Crystal record: Cd2Sn2AsP3 (C2)

This crystal was modelled from CdSnAs2 (I-42d) by replacing 75% of the As by P in an ordered pattern.

PBE: plane-wave DFT (our DFT code), gave the structure
PET-OMat-S: machine-learned potential, relaxed for itself

Computing times, on virtual CPUs of a shared Intel Xeon (Granite Rapids) server
Method | k-points | One run
PBE (our DFT code) | 6×6×6 | 2.8 min on 1 CPU
PET-OMat-S | n/a | under 1 s on 1 CPU
One run is the wall time to compute the 8-atom cell from scratch, at fixed geometry with those k-points, plus any analysis of its bands, orbitals and charges, which differs between methods.

The formation energy's elemental references include orthorhombic P.

Monoclinic, C2 (No. 5), with a = 13.274 Å, b = 6.018 Å, c = 6.051 Å, β = 116.9°
P 4c (0.2505, 0.379, 0.242), 2a (0, 0.871, 0)
As 2b (0, 0.374, 1/2)
Cd 4c (0.1298, 0.119, 0.369)
Sn 4c (0.3742, 0.130, 0.121)

Cd has 1 As at 2.68 and 3 P at 2.59 to 2.60 Å; Sn has 1 As at 2.64 and 3 P at 2.55 to 2.56 Å.

Property | PBE | PET-OMat-S
Band gap (eV) | 0.05 | n/a
Formation energy (eV/atom) | −0.125 | −0.112
Volume per atom (Å³) | 26.94 | 27.01
Bulk modulus (GPa) | 54 | 52
Shear modulus (GPa) | 27 | 28
Debye temperature from elasticity (K) | 261 | 266

The PBE gap is so narrow that the bands may be crossed or inverted. Local-orbital LDA in the program CP2K disagrees on the volume per atom, giving 25.02 Å³.

At 0 K, PBE finds no imaginary vibration at the zone centre.